Relaxed structures: HfZrTi2O8

A uniaxial stress strained HfZrTi2O8 along [100]. Positive strain is tensile. Indices refer to the conventional cell of the ordered crystal (Cmm2). On the tetragonal axes of the simpler crystal in which Zr and Hf aren't told apart, [100] is of the type <110>. The atoms and the rest of the lattice relaxed, so that the only stress is the imposed one.

HfZrTi2O8 (Cmm2), relaxed in AM05 (VASP):
{"group": "Cmm2", "cell": {"a": 6.667, "b": 6.682, "c": 6.17}, "sites": [["Hf", "2a", 0, 0, 0.7467], ["O", "4d", 0.1916, 0.5, 0.7356], ["O", "4d", 0.1988, 0.5, 0.2651], ["O", "4e", 0, 0.1893, 0.0116], ["O", "4e", 0, 0.1979, 0.4874], ["Ti", "2a", 0, 0, 0.2577], ["Ti", "2b", 0, 0.5, 0.4934], ["Zr", "2b", 0, 0.5, 0.0027]]}

HfZrTi2O8 (Cmm2), -1% uniaxial strain along [100], relaxed in r2SCAN (our DFT code):
{"group": "Cmm2", "cell": {"a": 6.607, "b": 6.682, "c": 6.225}, "sites": [["Hf", "2a", 0, 0, 0.7458], ["O", "4d", 0.1903, 0.5, 0.7353], ["O", "4d", 0.1996, 0.5, 0.265], ["O", "4e", 0, 0.1892, 0.012], ["O", "4e", 0, 0.1991, 0.4869], ["Ti", "2a", 0, 0, 0.2573], ["Ti", "2b", 0, 0.5, 0.4942], ["Zr", "2b", 0, 0.5, 0.0041]]}

HfZrTi2O8 (Cmm2), -1% uniaxial strain along [100], relaxed in PBEsol (our DFT code):
{"group": "Cmm2", "cell": {"a": 6.596, "b": 6.669, "c": 6.197}, "sites": [["Hf", "2a", 0, 0, 0.7464], ["O", "4d", 0.1903, 0.5, 0.7353], ["O", "4d", 0.1995, 0.5, 0.2649], ["O", "4e", 0, 0.1896, 0.0124], ["O", "4e", 0, 0.199, 0.4866], ["Ti", "2a", 0, 0, 0.2576], ["Ti", "2b", 0, 0.5, 0.4938], ["Zr", "2b", 0, 0.5, 0.0037]]}

HfZrTi2O8 (Cmm2), -0.5% uniaxial strain along [100], relaxed in r2SCAN (our DFT code):
{"group": "Cmm2", "cell": {"a": 6.64, "b": 6.684, "c": 6.214}, "sites": [["Hf", "2a", 0, 0, 0.7458], ["O", "4d", 0.1905, 0.5, 0.7354], ["O", "4d", 0.1995, 0.5, 0.2651], ["O", "4e", 0, 0.1892, 0.0122], ["O", "4e", 0, 0.1989, 0.4868], ["Ti", "2a", 0, 0, 0.2573], ["Ti", "2b", 0, 0.5, 0.494], ["Zr", "2b", 0, 0.5, 0.0039]]}

HfZrTi2O8 (Cmm2), -0.5% uniaxial strain along [100], relaxed in PBEsol (our DFT code):
{"group": "Cmm2", "cell": {"a": 6.629, "b": 6.672, "c": 6.186}, "sites": [["Hf", "2a", 0, 0, 0.7464], ["O", "4d", 0.1906, 0.5, 0.7354], ["O", "4d", 0.1993, 0.5, 0.265], ["O", "4e", 0, 0.1896, 0.0126], ["O", "4e", 0, 0.1989, 0.4865], ["Ti", "2a", 0, 0, 0.2576], ["Ti", "2b", 0, 0.5, 0.4936], ["Zr", "2b", 0, 0.5, 0.0035]]}

HfZrTi2O8 (Cmm2), +0.5% uniaxial strain along [100], relaxed in r2SCAN (our DFT code):
{"group": "Cmm2", "cell": {"a": 6.69, "b": 6.707, "c": 6.193}, "sites": [["Hf", "2a", 0, 0, 0.254], ["O", "4d", 0.1891, 0, 0.9875], ["O", "4d", 0.1986, 0, 0.5133], ["O", "4e", 0, 0.301, 0.7348], ["O", "4e", 0, 0.309, 0.2644], ["Ti", "2a", 0, 0, 0.7427], ["Ti", "2b", 0, 0.5, 0.5066], ["Zr", "2b", 0, 0.5, 0.9966]]}

HfZrTi2O8 (Cmm2), +0.5% uniaxial strain along [100], relaxed in PBEsol (our DFT code):
{"group": "Cmm2", "cell": {"a": 6.678, "b": 6.696, "c": 6.165}, "sites": [["Hf", "2a", 0, 0, 0.2535], ["O", "4d", 0.1896, 0, 0.9871], ["O", "4d", 0.1986, 0, 0.5136], ["O", "4e", 0, 0.3011, 0.7348], ["O", "4e", 0, 0.3089, 0.2644], ["Ti", "2a", 0, 0, 0.7425], ["Ti", "2b", 0, 0.5, 0.507], ["Zr", "2b", 0, 0.5, 0.9971]]}

HfZrTi2O8 (Cmm2), +1% uniaxial strain along [100], relaxed in r2SCAN (our DFT code):
{"group": "Cmm2", "cell": {"a": 6.693, "b": 6.741, "c": 6.184}, "sites": [["Hf", "2a", 0, 0, 0.2539], ["O", "4d", 0.1891, 0, 0.9873], ["O", "4d", 0.1984, 0, 0.5134], ["O", "4e", 0, 0.3013, 0.7347], ["O", "4e", 0, 0.3088, 0.2643], ["Ti", "2a", 0, 0, 0.7427], ["Ti", "2b", 0, 0.5, 0.5069], ["Zr", "2b", 0, 0.5, 0.997]]}

HfZrTi2O8 (Cmm2), +1% uniaxial strain along [100], relaxed in PBEsol (our DFT code):
{"group": "Cmm2", "cell": {"a": 6.68, "b": 6.729, "c": 6.155}, "sites": [["Hf", "2a", 0, 0, 0.2534], ["O", "4d", 0.1895, 0, 0.9869], ["O", "4d", 0.1984, 0, 0.5137], ["O", "4e", 0, 0.3014, 0.7347], ["O", "4e", 0, 0.3086, 0.2643], ["Ti", "2a", 0, 0, 0.7425], ["Ti", "2b", 0, 0.5, 0.5074], ["Zr", "2b", 0, 0.5, 0.9975]]}

HfZrTi2O8 (Cmm2), +1% uniaxial strain along [100], relaxed in AM05 (VASP):
{"group": "Cmm2", "cell": {"a": 6.688, "b": 6.734, "c": 6.15}, "sites": [["Hf", "2a", 0, 0, 0.2531], ["O", "4d", 0.1892, 0, 0.988], ["O", "4d", 0.1976, 0, 0.5127], ["O", "4e", 0, 0.3019, 0.7347], ["O", "4e", 0, 0.3079, 0.2641], ["Ti", "2a", 0, 0, 0.7423], ["Ti", "2b", 0, 0.5, 0.5074], ["Zr", "2b", 0, 0.5, 0.9982]]}

HfZrTi2O8 (Cmm2), +1% uniaxial strain along [100], other dimensions held, relaxed in r2SCAN (our DFT code):
{"group": "Cmm2", "cell": {"a": 6.687, "b": 6.741, "c": 6.204}, "sites": [["Hf", "2a", 0, 0, 0.2539], ["O", "4d", 0.189, 0, 0.9873], ["O", "4d", 0.1982, 0, 0.5134], ["O", "4e", 0, 0.3015, 0.7347], ["O", "4e", 0, 0.3089, 0.2642], ["Ti", "2a", 0, 0, 0.7426], ["Ti", "2b", 0, 0.5, 0.5072], ["Zr", "2b", 0, 0.5, 0.9971]]}

HfZrTi2O8 (Cmm2), +1% uniaxial strain along [100], other dimensions held, relaxed in PBEsol (our DFT code):
{"group": "Cmm2", "cell": {"a": 6.675, "b": 6.729, "c": 6.175}, "sites": [["Hf", "2a", 0, 0, 0.2533], ["O", "4d", 0.1894, 0, 0.9868], ["O", "4d", 0.1982, 0, 0.5137], ["O", "4e", 0, 0.3016, 0.7347], ["O", "4e", 0, 0.3088, 0.2643], ["Ti", "2a", 0, 0, 0.7423], ["Ti", "2b", 0, 0.5, 0.5077], ["Zr", "2b", 0, 0.5, 0.9977]]}
